Crystal record: Fe3NiCr8O16 (P1)

The starting structure is that of MgFe3Cr8O16 (P-4m2), with Mg replaced by Ni.

VASP relaxed the atoms and the lattice in PBE+U, with PBE PAW potentials (O, Cr_pv, Fe_pv, Ni_pv), a 520 eV cutoff, Gaussian smearing of 0.05 eV, U = 3.7 eV on Cr d, U = 5.3 eV on Fe d, U = 6.2 eV on Ni d and 4×4×3 k-points along the computed cell's own vectors. r2SCAN was run once at that geometry, with no U, from the same starting spins. Its potential for Cr has the 3p shell in the core. The spins are collinear and spin–orbit coupling is left out, so no moment has an orbital part. An atom's moment is the part within a sphere round it, so the atoms' moments needn't add up to the cell's. In a test, such moments on V to Ni lay typically 0.2 to 0.4 μB from measured ordered moments. In a test, a search of spin orders like the one below ended with antiparallel spins for three in four known antiferromagnets, and with parallel ones for seven in eight ferromagnets.

Computing times, on virtual CPUs of a shared server
Method | k-points | Work | Runs | Total CPU time
PBE+U (VASP) | 4×4×3 | 1 cell of 28 atoms, relaxed | 16 | 29 h
r2SCAN (VASP) | 4×4×3 | 1 cell of 28 atoms, fixed geometry | 1 | 14 h
A total includes any relaxation, mostly from another method's geometry, and further runs for band edges, spin states, other properties or references, whose cells and meshes can differ.

The relaxed crystal lies within 0.1 Å of the higher symmetry P-4m2. In a test of crystals so near a higher symmetry, about one in twenty had stopped over 1 meV per atom short of its minimum. The PBE+U formation energy is against the pure elements, each relaxed by the same method but with no U on Cr, Fe or Ni. It includes the fitted corrections of Wang et al. (2021) that the Materials Project uses: −0.687 eV for each O, −1.999 eV for each Cr, −2.256 eV for each Fe and −2.541 eV for each Ni. In a test on known compounds, such values lay typically 0.05 eV per atom from measured enthalpies, and over 0.18 in one case of ten. It doesn't show whether the crystal is stable against other compounds.

Net spin moment of the 28-atom cell: PBE+U gives 10.00 μB, r2SCAN gives 10.00 μB
Formation energy: PBE+U gives −2.144 eV/atom
Volume: PBE+U gives 11.05 Å³ per atom

In PBE+U the state given has antiparallel spins that don't cancel, and a gap at the computed k-points. Its spins started with sizes of 4 μB on Cr, 5 μB on Fe and 3 μB on Ni. The crystal was first relaxed from a start with parallel spins, and two other patterns of signs were then tried at that geometry. The lower lay 21 meV per atom of Cr, Fe or Ni below the first state, so it was relaxed in its turn and was taken further. The first had parallel spins, with a net moment of 38.00 μB for this cell. An order that wasn't tried may lie lower. While the symmetry was kept, the lowest of these states had partly filled d levels and no gap. So it was relaxed again with no symmetry, which lets the d orbitals fill otherwise. That lowered it by 44 meV per atom, and gave the structure and values here. The orders weren't compared again. Any distortions of under 0.02 Å were then averaged out. The crystal started in the space group P-4m2 and ended in P1. That change may belong to this one state at 0 K, and need not be seen in a sample.

The crystal is triclinic (P1). Its 28-atom cell in POSCAR format:
Fe3NiCr8O16
1.0
6.0586 0.0186 0.012
0.0186 6.0343 0.0009
0.0168 0.0013 8.4666
O Cr Fe Ni
16 8 3 1
Direct
0.7219 0.9976 0.1373
0.2261 0.4988 0.6313
0.2766 0.0012 0.1359
0.7777 0.5013 0.635
0.497 0.7717 0.3646
0.0045 0.2767 0.862
0.4952 0.2271 0.3642
0.0003 0.7228 0.8622
0.2761 0.5016 0.1111
0.7774 0.9999 0.6137
0.7235 0.4973 0.1129
0.2228 0 0.6123
0.5021 0.723 0.8857
0.9952 0.2219 0.3852
0.5018 0.2764 0.8855
0.9997 0.7774 0.3853
0.2483 0.0005 0.3742
0.752 0.4985 0.8746
0.7474 0.9984 0.3759
0.2527 0.501 0.8726
0.499 0.2502 0.1246
0.0015 0.7496 0.6236
0.4997 0.7487 0.1249
0.0005 0.2501 0.6234
0.9993 0 0.0001
0.4989 0.9993 0.7479
0.0005 0.4994 0.2499
0.502 0.499 0.5008

Spin moments in μB, in the same order of atoms:
PBE+U: −0.05 −0.06 −0.05 −0.04 −0.06 −0.05 −0.06 −0.05 −0.05 −0.05 −0.05 −0.05 −0.05 −0.05 −0.05 −0.05 2.95 2.94 2.95 2.94 2.95 2.95 2.95 2.95 −3.70 −3.70 −3.70 −1.80
r2SCAN: −0.06 −0.06 −0.06 −0.03 −0.06 −0.06 −0.06 −0.06 −0.06 −0.06 −0.06 −0.06 −0.06 −0.06 −0.06 −0.06 2.90 2.88 2.91 2.88 2.90 2.89 2.90 2.89 −3.57 −3.58 −3.59 −1.61